Crystal record: BeHg3S3Se (R3m)

This crystal was built from BeZn3S3Se (R3m; itself made from BeZn3S4 by substitution) by replacing Zn by Hg.

How was it computed?
VASP relaxed the cell in PBEsol, with PBE PAW potentials (Be, S, Se, Hg), a 450 eV cutoff, Gaussian smearing of 0.02 eV. A copy was also relaxed with the machine-learned potential PET-OMAD-S.

Computing times, on virtual CPUs of a shared server
Method | k-points | One run
PBEsol (VASP) | 7×7×7 | 2.8 min on 1 CPU
PET-OMAD-S | n/a | under 1 s on 1 CPU
One run is the wall time to compute the 8-atom cell from scratch, at fixed geometry with those k-points, plus any analysis of its bands, orbitals and charges, which differs between methods.

A machine-learned potential finds that this structure, once disturbed, distorts and gains at least 49 meV per atom. The formation energy's elemental references include the S8 molecule.

What does the calculation predict?
Property | PBEsol | PET-OMAD-S
Formation energy (eV/atom) | −0.280 | −0.300
Volume per atom (Å³) | 23.30 | 23.07
Bulk modulus (GPa) | n/a | 59

It has no band gap in PBEsol. Local-orbital RPBE in the program SIESTA disagrees on the volume per atom, giving 25.48 Å³.

What is known of its stability?
At 0 K, PET-OMAD-S finds a vibration that is very soft or unstable.

Where are the atoms?
The crystal is trigonal (R3m). Its primitive cell in JSON:
{"lattice_angstrom": [[1.9974, 3.4597, 0.0], [-3.9949, 0.0, 0.0], [0.0, -2.3065, 13.4843]], "species": ["Be", "S", "S", "S", "Hg", "Hg", "Hg", "Se"], "fractional": [[0.4994, 0.7497, 0.249], [0.3691, 0.1845, 0.5536], [0.8592, 0.4296, 0.2888], [0.3985, 0.6992, 0.0977], [0.0141, 0.007, 0.0211], [0.4909, 0.2455, 0.7364], [0.9828, 0.4914, 0.4743], [0.886, 0.943, 0.8291]]}

Be has 4 S at 2.04 to 2.37 Å.